Relaxed structures: AlB3N4

In AlB3N4, every B atom was replaced by P, Ga or In. Each began in the structure of AlB3N4, and the atoms and the lattice relaxed within its symmetry.

AlB3N4 (Pmm2), unstable to distortion according to a learned potential, relaxed in PBE+D3(BJ) (VASP):
{"group": "Pmm2", "cell": {"a": 2.641, "b": 6.367, "c": 4.708}, "sites": [["Al", "1a", 0, 0, 0.9814], ["B", "1b", 0, 0.5, 0.6771], ["B", "1c", 0.5, 0, 0.486], ["B", "1d", 0.5, 0.5, 0.1813], ["N", "1a", 0, 0, 0.6208], ["N", "1b", 0, 0.5, 0.3456], ["N", "1c", 0.5, 0, 0.1957], ["N", "1d", 0.5, 0.5, 0.8454]]}

AlGa3N4 (Pmm2), unstable to distortion according to a learned potential, relaxed in PBE+D3(BJ) (VASP):
{"group": "Pmm2", "cell": {"a": 3.198, "b": 5.898, "c": 5.536}, "sites": [["Al", "1a", 0, 0, 0.0022], ["Ga", "1b", 0, 0.5, 0.6663], ["Ga", "1c", 0.5, 0, 0.4989], ["Ga", "1d", 0.5, 0.5, 0.1662], ["N", "1a", 0, 0, 0.6733], ["N", "1b", 0, 0.5, 0.3326], ["N", "1c", 0.5, 0, 0.1607], ["N", "1d", 0.5, 0.5, 0.833]]}

AlIn3N4 (Pmm2), unstable to distortion according to a learned potential, relaxed in PBE+D3(BJ) (VASP):
{"group": "Pmm2", "cell": {"a": 3.459, "b": 5.709, "c": 6.165}, "sites": [["Al", "1a", 0, 0, 0.9889], ["In", "1b", 0, 0.5, 0.677], ["In", "1c", 0.5, 0, 0.4861], ["In", "1d", 0.5, 0.5, 0.1709], ["N", "1a", 0, 0, 0.6865], ["N", "1b", 0, 0.5, 0.3472], ["N", "1c", 0.5, 0, 0.1319], ["N", "1d", 0.5, 0.5, 0.8449]]}
